Relaxed structures: RuPdSi4

Biaxial strain was applied to RuPdSi4 in the (0001) plane. Positive strain is tensile. The atoms and the rest of the lattice relaxed, so that the only stress is the imposed one.

RuPdSi4 (R-3m), unstable to distortion according to a learned potential, relaxed in PBE (VASP):
{"group": "R-3m", "cell": {"a": 3.893, "c": 42.994}, "sites": [["Pd", "6c", 0, 0, 0.1249], ["Ru", "6c", 0, 0, 0.3755], ["Si", "6c", 0, 0, 0.0637], ["Si", "6c", 0, 0, 0.1833], ["Si", "6c", 0, 0, 0.3176], ["Si", "6c", 0, 0, 0.4313]]}

RuPdSi4 (R-3m), -1% biaxial strain in the (0001) plane, relaxed in PBE (VASP):
{"group": "R-3m", "cell": {"a": 3.854, "c": 43.466}, "sites": [["Pd", "6c", 0, 0, 0.1246], ["Ru", "6c", 0, 0, 0.3753], ["Si", "6c", 0, 0, 0.0639], ["Si", "6c", 0, 0, 0.1825], ["Si", "6c", 0, 0, 0.318], ["Si", "6c", 0, 0, 0.4307]]}

RuPdSi4 (R-3m), -0.5% biaxial strain in the (0001) plane, relaxed in PBE (VASP):
{"group": "R-3m", "cell": {"a": 3.874, "c": 43.234}, "sites": [["Pd", "6c", 0, 0, 0.1248], ["Ru", "6c", 0, 0, 0.3754], ["Si", "6c", 0, 0, 0.0638], ["Si", "6c", 0, 0, 0.1829], ["Si", "6c", 0, 0, 0.3178], ["Si", "6c", 0, 0, 0.431]]}

RuPdSi4 (R-3m), +0.5% biaxial strain in the (0001) plane, relaxed in PBE (VASP):
{"group": "R-3m", "cell": {"a": 3.913, "c": 42.736}, "sites": [["Pd", "6c", 0, 0, 0.125], ["Ru", "6c", 0, 0, 0.3755], ["Si", "6c", 0, 0, 0.0635], ["Si", "6c", 0, 0, 0.1837], ["Si", "6c", 0, 0, 0.3174], ["Si", "6c", 0, 0, 0.4317]]}

RuPdSi4 (R-3m), +1% biaxial strain in the (0001) plane, relaxed in PBE (VASP):
{"group": "R-3m", "cell": {"a": 3.932, "c": 42.382}, "sites": [["Pd", "6c", 0, 0, 0.1252], ["Ru", "6c", 0, 0, 0.3756], ["Si", "6c", 0, 0, 0.0632], ["Si", "6c", 0, 0, 0.1843], ["Si", "6c", 0, 0, 0.3171], ["Si", "6c", 0, 0, 0.4321]]}

RuPdSi4 (R-3m), +1% biaxial strain in the (0001) plane, other dimensions held, relaxed in PBE (VASP):
{"group": "R-3m", "cell": {"a": 3.932, "c": 42.995}, "sites": [["Pd", "6c", 0, 0, 0.125], ["Ru", "6c", 0, 0, 0.3755], ["Si", "6c", 0, 0, 0.0633], ["Si", "6c", 0, 0, 0.1836], ["Si", "6c", 0, 0, 0.3175], ["Si", "6c", 0, 0, 0.4315]]}
